Relaxed structures: CeNi2As2

Films of CeNi2As2 with (100) faces were cut to different thicknesses. Each has the bulk's composition, and bare surfaces. The in-plane lattice was held at the bulk's, and all atoms relaxed.

CeNi2As2 (P4/nmm), relaxed in r2SCAN:
{"group": "P4/nmm", "origin": 2, "cell": {"a": 4.216, "c": 9.171}, "sites": [["As", "2b", 0.25, 0.75, 0.5], ["As", "2c", 0.25, 0.25, 0.1285], ["Ce", "2c", 0.25, 0.25, 0.7553], ["Ni", "2a", 0.25, 0.75, 0], ["Ni", "2c", 0.25, 0.25, 0.3848]]}

The (100) surface of CeNi2As2 (P4/nmm), 4.2 Å film, relaxed in r2SCAN:
10
Lattice="4.2155 0 0 0 9.1709 0 0 0 15.0851" pbc="T T F"
As 2.108 4.651 6.139
As 0 1.26 6.377
Ni 0 3.645 6.656
Ce 0 6.647 6.834
Ni 2.108 0.307 6.953
Ni 0 8.864 8.132
Ce 2.108 2.524 8.251
Ni 2.108 5.526 8.429
As 2.108 7.911 8.708
As 0 4.52 8.946

The (100) surface of CeNi2As2 (P4/nmm), 4.2 Å film, relaxed in PBEsol:
10
Lattice="4.1678 0 0 0 9.1509 0 0 0 15.0851" pbc="T T F"
As 2.084 4.644 6.158
As 0 1.263 6.382
Ni 0 3.629 6.656
Ce 0 6.643 6.841
Ni 2.084 0.283 6.933
Ce 2.084 2.508 8.244
Ni 0 8.868 8.152
Ni 2.084 5.522 8.429
As 2.084 7.888 8.703
As 0 4.507 8.927

The (100) surface of CeNi2As2 (P4/nmm), 6.3 Å film, relaxed in r2SCAN:
15
Lattice="4.2155 0 0 0 9.1709 0 0 0 17.1703" pbc="T T F"
As 2.108 4.668 6.186
As 0 1.178 6.473
Ni 0 3.569 6.53
Ce 0 6.821 6.604
Ni 2.108 0.163 6.912
Ce 2.108 2.351 8.585
As 0 4.55 8.585
Ni 2.108 5.458 8.585
As 2.108 7.795 8.585
Ni 0 9.097 8.585
Ni 2.108 0.163 10.258
Ni 0 3.569 10.64
Ce 0 6.821 10.566
As 0 1.178 10.697
As 2.108 4.668 10.985

The (100) surface of CeNi2As2 (P4/nmm), 6.3 Å film, relaxed in PBEsol:
15
Lattice="4.1678 0 0 0 9.1509 0 0 0 17.1703" pbc="T T F"
As 2.084 4.653 6.227
As 0 1.185 6.488
Ni 0 3.546 6.538
Ce 0 6.807 6.631
Ni 2.084 0.155 6.912
Ce 2.084 2.349 8.585
As 0 4.537 8.585
Ni 2.084 5.464 8.585
As 2.084 7.777 8.585
Ni 0 9.095 8.585
Ni 2.084 0.155 10.259
Ce 0 6.807 10.54
Ni 0 3.546 10.632
As 0 1.185 10.682
As 2.084 4.653 10.944

The (100) surface of CeNi2As2 (P4/nmm), 8.3 Å film, relaxed in r2SCAN:
20
Lattice="4.2155 0 0 0 9.1709 0 0 0 19.2554" pbc="T T F"
As 2.108 4.715 6.143
As 0 1.178 6.408
Ni 0 3.594 6.518
Ce 0 6.863 6.687
Ni 2.108 0.183 6.911
Ce 2.108 2.374 8.409
Ni 2.108 5.588 8.454
Ni 0 9.112 8.461
As 0 4.582 8.604
As 2.108 7.927 8.749
As 0 1.244 10.507
As 2.108 4.589 10.651
Ni 2.108 0.059 10.794
Ni 0 3.583 10.802
Ce 0 6.797 10.847
Ni 0 8.988 12.344
Ce 2.108 2.308 12.569
Ni 2.108 5.577 12.737
As 2.108 7.993 12.847
As 0 4.456 13.113

The (100) surface of CeNi2As2 (P4/nmm), 8.3 Å film, relaxed in PBEsol:
20
Lattice="4.1678 0 0 0 9.1509 0 0 0 19.2554" pbc="T T F"
As 2.084 4.69 6.189
As 0 1.171 6.442
Ni 0 3.56 6.54
Ce 0 6.853 6.71
Ni 2.084 0.15 6.913
Ce 2.084 2.363 8.438
Ni 2.084 5.587 8.466
Ni 0 9.105 8.499
As 0 4.565 8.612
As 2.084 7.902 8.755
As 0 1.249 10.501
As 2.084 4.586 10.643
Ni 2.084 0.046 10.756
Ni 0 3.564 10.79
Ce 0 6.788 10.818
Ni 0 9.001 12.343
Ce 2.084 2.298 12.545
Ni 2.084 5.59 12.715
As 2.084 7.98 12.813
As 0 4.461 13.067
